Crystal record: AgIn4 (I41/a)

This crystal was derived from AuSn4 (Aea2) by relaxing it anew from a structure of space group I41/a, then replacing Sn by In, then replacing Au by Ag.

Method
Structure relaxed by PBEsol in the program GPAW. Relaxed separately: the machine-learned potential PET-OMat-S.

Computing times, on virtual CPUs of a shared Intel Xeon server
Method | k-points | One run
PBEsol (GPAW) | 7×7×7 | 3.3 min on 8 CPUs
r2SCAN (VASP) | 7×7×7 | not given
PET-OMat-S | n/a | under 1 s on 1 CPU
One run is the wall time to compute the 10-atom cell from scratch, at fixed geometry with those k-points, plus any analysis of its bands, orbitals and charges, which differs between methods.

The density of states is a broadened average over interpolated bands, and can be 20% or more from the value at the Fermi level itself.

Properties
Formation energy (eV/atom): PBEsol gives −0.004, PET-OMat-S gives 0.006
Volume per atom (Å³): PBEsol gives 23.94, PET-OMat-S gives 25.72
Bulk modulus (GPa): PET-OMat-S gives 37
Density of states at E_F (states/eV per atom): PBEsol gives 0.45

It has no band gap in PBEsol, and the states at the Fermi level are mainly In p and In s.

Stability
At 0 K, PET-OMat-S finds no imaginary vibration in a supercell of 80 atoms.

Structure
The crystal is tetragonal (I41/a). Its primitive cell in POSCAR format:
AgIn4
1.0
-3.0812 3.0812 6.3049
3.0812 -3.0812 6.3049
3.0812 3.0812 -6.3049
In Ag
8 2
Direct
0.1106 0.0073 0.444
0.6394 0.2427 0.056
0.7573 0.8134 0.3967
0.9927 0.4366 0.1033
0.5634 0.6667 0.556
0.1866 0.5833 0.944
0.4167 0.3606 0.6033
0.3333 0.8894 0.8967
0.75 0.25 0.5
0 0 0